Relaxed structures: SnPtS3Te

In SnPtS3Te, every Sn atom was replaced by Ti, V, Mo or Pb. Each began in the structure of SnPtS3Te, and the atoms and the lattice relaxed within its symmetry.

SnPtS3Te (P3m1), relaxed in r2SCAN+rVV10:
{"group": "P3m1", "cell": {"a": 3.676, "c": 11.764}, "sites": [["Pt", "1c", "2/3", "1/3", 0.1195], ["S", "1a", 0, 0, 0.0201], ["S", "1b", "1/3", "2/3", 0.2183], ["S", "1c", "2/3", "1/3", 0.7694], ["Sn", "1b", "1/3", "2/3", 0.6455], ["Te", "1a", 0, 0, 0.4771]]}

SnPtS3Te (P3m1), relaxed in rVV10:
{"group": "P3m1", "cell": {"a": 3.708, "c": 11.96}, "sites": [["Pt", "1c", "2/3", "1/3", 0.1162], ["S", "1a", 0, 0, 0.0153], ["S", "1b", "1/3", "2/3", 0.217], ["S", "1c", "2/3", "1/3", 0.7797], ["Sn", "1b", "1/3", "2/3", 0.6543], ["Te", "1a", 0, 0, 0.4675]]}

TiPtS3Te (P3m1), relaxed in r2SCAN+rVV10:
{"group": "P3m1", "cell": {"a": 3.555, "c": 11.761}, "sites": [["Pt", "1c", "2/3", "1/3", 0.1159], ["S", "1a", 0, 0, 0.0112], ["S", "1b", "1/3", "2/3", 0.22], ["S", "1c", "2/3", "1/3", 0.7576], ["Te", "1a", 0, 0, 0.4927], ["Ti", "1b", "1/3", "2/3", 0.6527]]}

TiPtS3Te (P3m1), relaxed in rVV10:
{"group": "P3m1", "cell": {"a": 3.613, "c": 11.68}, "sites": [["Pt", "1c", "2/3", "1/3", 0.1164], ["S", "1a", 0, 0, 0.0089], ["S", "1b", "1/3", "2/3", 0.2232], ["S", "1c", "2/3", "1/3", 0.7585], ["Te", "1a", 0, 0, 0.4896], ["Ti", "1b", "1/3", "2/3", 0.6536]]}

VPtS3Te (P3m1), spin-polarized, relaxed in rVV10:
{"group": "P3m1", "cell": {"a": 3.57, "c": 11.651}, "sites": [["Pt", "1c", "2/3", "1/3", 0.1144], ["S", "1a", 0, 0, 0.0048], ["S", "1b", "1/3", "2/3", 0.2235], ["S", "1c", "2/3", "1/3", 0.7564], ["Te", "1a", 0, 0, 0.4945], ["V", "1b", "1/3", "2/3", 0.6565]]}

MoPtS3Te (P3m1), unstable to distortion according to a learned potential, relaxed in rVV10:
{"group": "P3m1", "cell": {"a": 3.526, "c": 11.869}, "sites": [["Mo", "1b", "1/3", "2/3", 0.6523], ["Pt", "1c", "2/3", "1/3", 0.1143], ["S", "1a", 0, 0, 0.0045], ["S", "1b", "1/3", "2/3", 0.2235], ["S", "1c", "2/3", "1/3", 0.7673], ["Te", "1a", 0, 0, 0.4881]]}

PbPtS3Te (P3m1), unstable to distortion according to a learned potential, relaxed in rVV10:
{"group": "P3m1", "cell": {"a": 3.679, "c": 12.618}, "sites": [["Pb", "1b", "1/3", "2/3", 0.6718], ["Pt", "1c", "2/3", "1/3", 0.1135], ["S", "1a", 0, 0, 0.0164], ["S", "1b", "1/3", "2/3", 0.2101], ["S", "1c", "2/3", "1/3", 0.8006], ["Te", "1a", 0, 0, 0.4377]]}

VPtS3Te (P3m1), held on the lattice of SnPtS3Te, spin-polarized, relaxed in r2SCAN+rVV10:
{"group": "P3m1", "cell": {"a": 3.677, "c": 11.765}, "sites": [["Pt", "1c", "2/3", "1/3", 0.1146], ["S", "1a", 0, 0, 0.015], ["S", "1b", "1/3", "2/3", 0.2137], ["S", "1c", "2/3", "1/3", 0.7475], ["Te", "1a", 0, 0, 0.5004], ["V", "1b", "1/3", "2/3", 0.6588]]}

VPtS3Te (P3m1), held on the lattice of SnPtS3Te, spin-polarized, relaxed in rVV10:
{"group": "P3m1", "cell": {"a": 3.708, "c": 11.961}, "sites": [["Pt", "1c", "2/3", "1/3", 0.1148], ["S", "1a", 0, 0, 0.0134], ["S", "1b", "1/3", "2/3", 0.2158], ["S", "1c", "2/3", "1/3", 0.7466], ["Te", "1a", 0, 0, 0.5009], ["V", "1b", "1/3", "2/3", 0.6585]]}
